Computed properties of Be2SeS (Imma)

This crystal was built from BeSe (P4/nmm) by replacing 50% of the Se by S in an ordered pattern.

How was it computed?
HSE06+D3: hybrid DFT (VASP), gave the structure
r2SCAN+D3(BJ): meta-GGA DFT (our DFT code), relaxed for itself
PET-OMAD-S+D3(BJ): machine-learned potential, relaxed for itself

Computing times, on virtual CPUs of a shared AMD EPYC server
Method | k-points | One run
HSE06+D3 (VASP) | 3×3×3 | not given
r2SCAN+D3(BJ) (our DFT code) | 5×5×5 | 29 s on 1 CPU
r2SCAN (GPAW) | 5×5×5 | not given
SCAN+rVV10 (VASP) | 5×5×5 | not given
DD-r2SCANH (our DFT code) | 3×3×3 | 54 s on 1 CPU
HSE06+BSE (VASP) | 5×5×5 | not given
PET-OMAD-S+D3(BJ) | n/a | under 1 s on 1 CPU
One run is the wall time to compute the 8-atom cell from scratch, at fixed geometry with those k-points, plus any analysis of its bands, orbitals and charges, which differs between methods. One run of DD-r2SCANH (our DFT code) leaves out the run for its permittivity. Semilocal runs correct the energies, forces and stresses of HSE06+D3 (VASP) for a coarse k-mesh, and a single run's time leaves them out. The time of a method with +BSE in its name includes its semilocal bands and screening, but not the run whose gap it borrows.

The formation energy's elemental references include the S8 molecule. HSE06+D3 (VASP): In tests on layered crystals, this functional mostly had a layer's own lattice within 1%, but put the layers 2 to 3% too far apart. The HSE06+D3 k-mesh is coarse, which can put its gap about 0.05 eV off.

Where are the atoms?
The crystal is orthorhombic (Imma). Its primitive cell in POSCAR format:
Be2SeS
1.0
-3.5303 0 -3.5303
-3.5166 0 3.5166
3.5235 5.6275 0.0068
Be Se S
4 2 2
Direct
0.0058 0 0
0.4942 0.5 0
0.0058 0.5 0
0.4942 0 0
0.8708 0.8708 0.2417
0.6292 0.1292 0.7583
0.3555 0.3555 0.2109
0.1445 0.6445 0.7891

What does the calculation predict?
Property | Method and value
Band gap (eV) | HSE06+D3 gives 3.97, r2SCAN+D3(BJ) gives 3.52
Formation energy (eV/atom) | r2SCAN+D3(BJ) gives −0.927, PET-OMAD-S+D3(BJ) gives −0.808
Volume per atom (Å³) | HSE06+D3 gives 17.47, r2SCAN+D3(BJ) gives 17.22, PET-OMAD-S+D3(BJ) gives 15.80
Bulk modulus (GPa) | PET-OMAD-S+D3(BJ) gives 39
Harmonic-mean electron mass (m_e) | r2SCAN+D3(BJ) gives 0.479
Harmonic-mean hole mass (m_e) | r2SCAN+D3(BJ) gives 0.65

In HSE06+D3 the gap is direct in this ordered cell; the valence edge is mainly Se p and S p; the conduction edge is mainly Be p. Excitons were added by the Bethe-Salpeter equation (HSE06+BSE, in VASP), on PBEsol bands moved rigidly to the gap of HSE06+D3. The equation's k-mesh and limited bands can put its refractive index 5% off, or 10% near the absorption edge. HSE06's gap is often 1 to 3 eV too narrow in a wide-gap crystal, and about 1 eV in a thin film, which puts the excitons too low by as much, and an index up to 15% too high. In HSE06+BSE, the mean refractive index at 589 nm is 2.43.

What is known of its stability?
At 0 K, HSE06+D3 finds no imaginary vibration at the zone centre.